Orthorhombic Sr4Co5As5 from first principles

The starting structure is that of Sr4Pd5P5 (Cmcm), with Pd replaced by Co, and P replaced by As.

Method
VASP relaxed the atoms and the lattice in PBE, with PBE PAW potentials (Co, As, Sr_sv), a 520 eV cutoff, Gaussian smearing of 0.1 eV and 6×3×6 k-points along the computed cell's own vectors. The spins are collinear and spin–orbit coupling is left out, so no moment has an orbital part. An atom's moment is the part within a sphere round it, so the atoms' moments needn't add up to the cell's. In a test, such moments on V to Ni lay typically 0.2 to 0.4 μB from measured ordered moments.

Computing times, on virtual CPUs of a shared Intel Xeon server
Method | k-points | Work | Runs | Total CPU time
PBE (VASP) | 6×3×6 | 1 cell of 28 atoms, relaxed | 6 | 79 h
A total includes any relaxation, mostly from another method's geometry, and further runs for band edges, spin states, other properties or references, whose cells and meshes can differ.

The PBE formation energy is against the pure elements, each relaxed by the same method, and has no fitted corrections. In a test on known compounds, such values lay typically 0.05 eV per atom from measured enthalpies, and over 0.18 in one case of ten. It doesn't show whether the crystal is stable against other compounds.

Structure
The crystal is orthorhombic (Cmcm). Its 28-atom cell in fractional coordinates:
a, b, c = 4.07, 8.681, 16.244 Å; α, β, γ = 90°, 82.8°, 90°
Co 0.728 0.25 0.544
Co 0.272 0.75 0.456
Co 0 0.5 0
Co 0.8829 0.25 0.2343
Co 0.1171 0.75 0.7657
Co 0.1184 0.25 0.7632
Co 0.8816 0.75 0.2368
Co 0.5 0.25 0.9999
Co 0.5 0.75 0.0001
Co 0 0 0
As 0.2614 0.25 0.4773
As 0.0442 0.25 0.9116
As 0.0439 0.75 0.9122
As 0.9558 0.75 0.0884
As 0.9561 0.25 0.0878
As 0.6476 0.75 0.7047
As 0.3524 0.25 0.2953
As 0.3454 0.75 0.3092
As 0.7386 0.75 0.5227
As 0.6546 0.25 0.6908
Sr 0.8078 0.4926 0.3844
Sr 0.1922 0.5074 0.6156
Sr 0.1922 0.9926 0.6156
Sr 0.8078 0.0074 0.3844
Sr 0.5775 0.0032 0.8451
Sr 0.4225 0.5032 0.1549
Sr 0.4225 0.9968 0.1549
Sr 0.5775 0.4968 0.8451

Spin moments in μB, in the same order of atoms:
PBE: 0.94 0.94 1.33 −0.65 −0.65 −0.83 −0.83 0.97 0.97 1.33 0.04 −0.01 −0.01 −0.01 −0.01 −0.03 −0.03 −0.01 0.04 −0.01 −0.01 −0.01 −0.01 −0.01 0.00 0.00 0.00 0.00

Results
Property | Method and value
Net spin moment of the 28-atom cell | PBE gives 3.18 μB
Formation energy | PBE gives −0.482 eV/atom
Volume | PBE gives 20.33 Å³ per atom

In PBE the state given has antiparallel spins that don't cancel, and no gap or one of under 0.1 eV. Its spins started with sizes of 2.5 μB on Co. The crystal was relaxed from a start with parallel spins. No other order was tried, so the true one is left open. The relaxation kept the symmetry of the atoms and their starting spins. Any distortions of under 0.02 Å were then averaged out.